Relaxed structures: ReSSe

In a sheet of ReSSe, every Re atom was replaced by Ti, Sn or W. Each began in the structure of ReSSe, and the atoms and the in-plane lattice relaxed within its symmetry.

A sheet of TiSSe, held on the lattice of ReSSe, relaxed in PBEsol (GPAW):
3
Lattice="3.07 0 0 -1.535 2.6587 0 0 0 16.2188" pbc="T T F"
S 1.535 0.886 6.458
Ti 0 0 7.977
Se 1.535 0.886 9.805
